Relaxed structures: K2TaNbO6

One point defect at a time was put into K2TaNbO6: K vacancy; K interstitial; H interstitial. The perfect cell has 30 atoms. Its lattice was held, and the atoms relaxed.

A neutral K vacancy in K2TaNbO6 (P4/mmm), 30-atom cell, spin-polarized, relaxed in PBE (Quantum ESPRESSO):
29
Lattice="5.6856 0 4.0198 0 5.6856 4.0198 -5.6856 -5.6856 4.0198" pbc="T T T"
Nb 0 0 0
O -2.843 -2.843 2.01
O -0.026 0 2.013
K 0 2.843 2.01
O -4.273 -4.257 4.002
Ta -2.896 -2.81 4.039
O -1.421 -1.428 4.02
O 1.406 -1.427 4.037
Nb 0.088 -0.047 3.997
O -1.433 1.436 4.017
O 1.41 1.433 4.037
O 4.277 1.437 4.04
Ta 2.843 2.843 4.02
O 1.408 4.249 4
O -2.839 -2.823 6.033
K -0.015 -2.843 6.031
K -2.846 0.014 6.029
O 0 0 6.03
K 2.846 -0.014 6.03
K 0.015 2.843 6.028
O 2.839 2.823 6.027
O -1.41 -1.433 8.022
O 1.433 -1.436 8.042
O -1.406 1.427 8.022
O 1.421 1.428 8.039
Ta 2.896 2.81 8.02
Nb -0.088 0.047 8.062
O 4.273 4.257 8.057
O 0.026 0 10.046

A neutral K interstitial in K2TaNbO6 (P4/mmm), 30-atom cell, relaxed in PBE (Quantum ESPRESSO):
31
Lattice="5.6856 0 4.0198 0 5.6856 4.0198 -5.6856 -5.6856 4.0198" pbc="T T T"
O -0.039 -0.04 2.023
K 2.822 0.015 2.009
O -4.251 -4.292 4.002
Ta -2.837 -2.833 3.959
O 1.441 -1.441 4.02
Nb 0.036 -0.036 4.02
O -1.411 1.411 4.02
O 1.424 1.417 3.984
O -1.417 -1.424 4.056
Nb 5.599 0.062 4.068
O 4.228 1.394 4.125
Ta 2.833 2.837 4.08
O 1.465 4.225 4.253
O -2.72 -2.966 6.03
K -0.015 -2.822 6.031
K -4.34 -1.346 6.03
O 0.04 0.039 6.016
K -2.463 0.325 5.974
O -2.769 2.853 6.001
K 0.031 2.872 6.009
K 2.814 -0.031 6.051
K 5.361 2.463 6.085
O 2.833 2.769 6.059
O 1.461 -1.465 7.806
O -1.394 1.458 7.934
Nb -0.062 0.087 7.991
Ta 2.851 2.834 8.039
O 4.296 4.234 7.986
O -1.394 -1.434 8.057
O 1.452 1.39 8.094
O -0.238 0.238 10.049

A neutral H interstitial in K2TaNbO6 (P4/mmm), 30-atom cell, relaxed in PBE (Quantum ESPRESSO):
31
Lattice="5.6856 0 4.0198 0 5.6856 4.0198 -5.6856 -5.6856 4.0198" pbc="T T T"
Nb -0.014 0.011 0.134
O 0.017 -0.027 2.026
K -0.052 2.728 2.027
O -4.249 -4.285 4.048
Ta -2.854 -2.834 4.031
O -1.402 -1.446 4.027
O 1.442 -1.442 4.02
Nb 0.046 -0.046 4.02
O -1.404 1.404 4.02
O 1.446 1.402 4.012
O -2.828 -2.857 6.03
K 0.025 -2.891 6.024
O 0.027 -0.017 6.013
K 2.854 -0.02 6.037
K -2.728 0.052 6.012
O -2.834 2.819 6.042
K 0.02 2.831 6.023
O 2.867 2.834 6.018
Nb -0.011 0.014 7.906
O -1.389 -4.295 8.016
Ta -2.852 -2.831 8.028
O -4.252 -1.435 8.005
O -1.401 -1.437 8.012
O 1.436 1.405 8.02
Ta 2.877 2.808 8.04
O 1.435 -1.434 8.074
O -1.39 1.389 8.063
O 4.281 4.25 8.059
H 0.787 -0.787 10.049
O 0.102 -0.102 10.049
K -2.794 -0.025 10.055
